Relaxed structures: MoCrAl

Films of MoCrAl with (110) faces were cut to different thicknesses. Each has the bulk's composition, and bare surfaces. The in-plane lattice was held at the bulk's, and all atoms relaxed.

The (110) surface of MoCrAl (I4mm), 4.3 Å film, relaxed in PBEsol (GPAW) (doubtful):
6
Lattice="4.3374 0 0 -2.1687 4.3983 0 0 0 15.1673" pbc="T T F"
Al 0 4.367 6.359
Mo 0 1.63 6.597
Cr 2.169 2.8 6.649
Cr 0 2.8 8.518
Mo 2.169 1.63 8.57
Al 2.169 4.367 8.809

The (110) surface of MoCrAl (I4mm), 6.5 Å film, relaxed in PBEsol (GPAW) (doubtful):
9
Lattice="4.3374 0 0 -2.1687 4.3983 0 0 0 17.3346" pbc="T T F"
Al 0 4.364 6.339
Mo 0 1.631 6.559
Cr 2.169 2.826 6.624
Mo 2.169 1.583 8.667
Cr 0 2.809 8.667
Al 2.169 4.357 8.667
Cr 2.169 2.826 10.711
Mo 0 1.631 10.775
Al 0 4.364 10.996

The (110) surface of MoCrAl (I4mm), 8.7 Å film, relaxed in PBEsol (GPAW) (doubtful):
12
Lattice="4.3374 0 0 -2.1687 4.3983 0 0 0 19.5018" pbc="T T F"
Al 0 4.369 6.341
Mo 0 1.642 6.552
Cr 2.169 2.835 6.641
Mo 2.169 1.58 8.633
Cr 0 2.813 8.606
Al 2.169 4.355 8.694
Al 0 4.355 10.808
Mo 0 1.58 10.869
Cr 2.169 2.813 10.896
Mo 2.169 1.642 12.95
Cr 0 2.835 12.861
Al 2.169 4.369 13.161

The (110) surface of MoCrAl (I4mm), 10.8 Å film, relaxed in PBEsol (GPAW) (doubtful):
15
Lattice="4.3374 0 0 -2.1687 4.3983 0 0 0 21.6691" pbc="T T F"
Al 0 4.372 6.331
Mo 0 1.647 6.547
Cr 2.169 2.839 6.637
Mo 2.169 1.58 8.639
Cr 0 2.816 8.617
Al 2.169 4.356 8.686
Mo 0 1.596 10.835
Cr 2.169 2.814 10.835
Al 0 4.354 10.835
Mo 2.169 1.58 13.03
Al 2.169 4.356 12.983
Cr 0 2.816 13.052
Cr 2.169 2.839 15.032
Mo 0 1.647 15.122
Al 0 4.372 15.338
